Relaxed structures: Zn2GeSiP4

In Zn2GeSiP4, one Si atom in 4 was replaced by B or Sn. All runs used one cell of 32 atoms, in which the atoms and the lattice relaxed.

B substituting for Si in Zn2GeSiP4 (I-4), 1 in 4, relaxed in r2SCAN (VASP):
{"group": "I-4", "cell": {"a": 7.575, "c": 21.037}, "sites": [["B", "2b", 0, 0, 0.5], ["Ge", "8g", 0.2425, 0.2448, 0.6221], ["P", "8g", 0.0004, 0.2207, 0.5547], ["P", "8g", 0.0009, 0.7443, 0.3106], ["P", "8g", 0.0014, 0.2435, 0.0611], ["P", "8g", 0.0031, 0.7383, 0.8139], ["Si", "2a", 0, 0, 0], ["Si", "2c", 0, 0.5, 0.25], ["Si", "2d", 0, 0.5, 0.75], ["Zn", "4e", 0, 0, 0.2467], ["Zn", "4f", 0, 0.5, 0.5023], ["Zn", "8g", 0.2427, 0.7528, 0.6226]]}

B substituting for Si in Zn2GeSiP4 (I-4), 1 in 4, relaxed in PBEsol (GPAW):
{"group": "I-4", "cell": {"a": 7.553, "c": 21.021}, "sites": [["B", "2b", 0, 0, 0.5], ["Ge", "8g", 0.242, 0.2444, 0.622], ["P", "8g", 0.0002, 0.7547, 0.061], ["P", "8g", 0.001, 0.2539, 0.3106], ["P", "8g", 0.0012, 0.7794, 0.554], ["P", "8g", 0.0017, 0.7395, 0.8141], ["Si", "2a", 0, 0, 0], ["Si", "2c", 0, 0.5, 0.25], ["Si", "2d", 0, 0.5, 0.75], ["Zn", "4e", 0, 0, 0.2464], ["Zn", "4f", 0, 0.5, 0.5026], ["Zn", "8g", 0.2423, 0.7525, 0.6225]]}

Sn substituting for Si in Zn2GeSiP4 (I-4), 1 in 4, relaxed in r2SCAN (VASP):
{"group": "I-4", "cell": {"a": 7.702, "c": 21.384}, "sites": [["Ge", "8g", 0.2446, 0.7543, 0.873], ["P", "8g", 0.0019, 0.7461, 0.8079], ["P", "8g", 0.0024, 0.2405, 0.0611], ["P", "8g", 0.0025, 0.2605, 0.5677], ["P", "8g", 0.0035, 0.7382, 0.312], ["Si", "2a", 0, 0, 0], ["Si", "2c", 0, 0.5, 0.25], ["Si", "2d", 0, 0.5, 0.75], ["Sn", "2b", 0, 0, 0.5], ["Zn", "4e", 0, 0, 0.2541], ["Zn", "4f", 0, 0.5, 0.0001], ["Zn", "8g", 0.2453, 0.7537, 0.1272]]}

Sn substituting for Si in Zn2GeSiP4 (I-4), 1 in 4, relaxed in PBEsol (GPAW):
{"group": "I-4", "cell": {"a": 7.682, "c": 21.363}, "sites": [["Ge", "8g", 0.2447, 0.7541, 0.8731], ["P", "8g", 0.0003, 0.7476, 0.8079], ["P", "8g", 0.0005, 0.2619, 0.5675], ["P", "8g", 0.0009, 0.242, 0.061], ["P", "8g", 0.0018, 0.7396, 0.3121], ["Si", "2a", 0, 0, 0], ["Si", "2c", 0, 0.5, 0.25], ["Si", "2d", 0, 0.5, 0.75], ["Sn", "2b", 0, 0, 0.5], ["Zn", "4e", 0, 0, 0.2542], ["Zn", "4f", 0, 0.5, 0.0004], ["Zn", "8g", 0.2451, 0.7537, 0.1272]]}
